Relaxed structures: SrPbCrNbO6

In SrPbCrNbO6, every Sr atom was replaced by Ca or Ba. Each began in the structure of SrPbCrNbO6, and the atoms and the lattice relaxed within its symmetry.

CaPbCrNbO6 (F-43m), held on the lattice of SrPbCrNbO6, spin-polarized, relaxed in PBE (VASP):
{"group": "F-43m", "cell": {"a": 7.966}, "sites": [["Ca", "4c", 0.25, 0.25, 0.25], ["Cr", "4a", 0, 0, 0], ["Nb", "4b", 0, 0, 0.5], ["O", "24f", 0, 0, 0.2494], ["Pb", "4d", 0.25, 0.25, 0.75]]}
